Orthorhombic NaNiTeO4 from first principles

The starting structure is that of LiCoSbO4 (Imma), with Co replaced by Ni, Li replaced by Na, and Sb replaced by Te.

VASP relaxed the atoms and the lattice in PBE+U, with PBE PAW potentials (O, Na_pv, Ni_pv, Te), a 520 eV cutoff, Gaussian smearing of 0.05 eV, U = 6.2 eV on Ni d and 4×4×2 k-points along the computed cell's own vectors. r2SCAN was run once at that geometry, with no U, from the same starting spins. The spins are collinear and spin–orbit coupling is left out, so no moment has an orbital part. An atom's moment is the part within a sphere round it, so the atoms' moments needn't add up to the cell's. In a test, such moments on V to Ni lay typically 0.2 to 0.4 μB from measured ordered moments. In a test, a search of spin orders like the one below ended with antiparallel spins for three in four known antiferromagnets, and with parallel ones for seven in eight ferromagnets.

Computing times, on virtual CPUs of a shared server
Method | k-points | Work | Runs | Total CPU time
PBE+U (VASP) | 4×4×2 | 1 cell of 28 atoms, relaxed | 18 | 9 h
r2SCAN (VASP) | 4×4×2 | 1 cell of 28 atoms, fixed geometry | 1 | 88 min
A total includes any relaxation, mostly from another method's geometry, and further runs for band edges, spin states, other properties or references, whose cells and meshes can differ.

A machine-learned potential finds that the relaxed structure, once disturbed, distorts and gains about 54 meV per atom or more. In a metal, r2SCAN tends to overstate moments. The PBE+U formation energy is against the pure elements, each relaxed by the same method but with no U on Ni. It includes the fitted corrections of Wang et al. (2021) that the Materials Project uses: −0.687 eV for each O and −2.541 eV for each Ni. In a test on known compounds, such values lay typically 0.05 eV per atom from measured enthalpies, and over 0.18 in one case of ten. It doesn't show whether the crystal is stable against other compounds.

The crystal is orthorhombic (Imma). Its 28-atom cell in fractional coordinates:
a, b, c = 6.344, 6.383, 11.078 Å; α, β, γ = 75.99°, 90°, 60.2°
O 0.8328 0.7525 0.6262
O 0.9147 0.7525 0.1262
O 0.0853 0.2475 0.8738
O 0.1672 0.2475 0.3738
O 0.4069 0.1862 0.6338
O 0.6162 0.7676 0.8431
O 0.5931 0.8138 0.3662
O 0.3838 0.2324 0.1569
O 0.3328 0.7525 0.1262
O 0.4147 0.7525 0.6262
O 0.5853 0.2475 0.3738
O 0.6672 0.2475 0.8738
O 0.9069 0.1862 0.1338
O 0.1162 0.7676 0.3431
O 0.0931 0.8138 0.8662
O 0.8838 0.2324 0.6569
Na 0.696 0.608 0.054
Na 0.304 0.392 0.946
Na 0.196 0.608 0.554
Na 0.804 0.392 0.446
Ni 0.25 0 0.25
Ni 0.25 0 0.75
Ni 0.75 0 0.75
Ni 0.75 0 0.25
Te 0 0 0
Te 0.75 0.5 0.75
Te 0.5 0 0.5
Te 0.25 0.5 0.25

Spin moments in μB, in the same order of atoms:
PBE+U: −0.03 0.03 −0.03 0.03 −0.05 −0.06 0.05 0.06 0.03 −0.03 0.03 −0.03 0.05 0.06 −0.05 −0.06 0.00 0.00 0.00 0.00 1.78 −1.78 −1.78 1.78 0.00 −0.01 0.00 0.01
r2SCAN: −0.05 0.05 −0.05 0.05 −0.09 −0.11 0.09 0.11 0.05 −0.05 0.05 −0.05 0.09 0.11 −0.09 −0.11 0.00 0.00 0.00 0.00 1.67 −1.67 −1.67 1.67 0.00 −0.01 0.00 0.01

Net spin moment of the 28-atom cell: PBE+U gives 0.00 μB, r2SCAN gives 0.00 μB
Formation energy: PBE+U gives −1.490 eV/atom
Volume: PBE+U gives 13.35 Å³ per atom

In PBE+U the state given has antiparallel spins that cancel, and no gap or one of under 0.1 eV. Its spins started with sizes of 3 μB on Ni. The cell was doubled to hold this order. The crystal was first relaxed from a start with parallel spins, and two other patterns of signs were then tried at that geometry. The lower lay 1 meV per atom of Ni below the first state, so it was relaxed in its turn and is the one given. The first had parallel spins, with a net moment of 8.14 μB for this cell. So small a difference leaves the true order open. The relaxation kept the symmetry of the atoms and their starting spins. Any distortions of under 0.02 Å were then averaged out.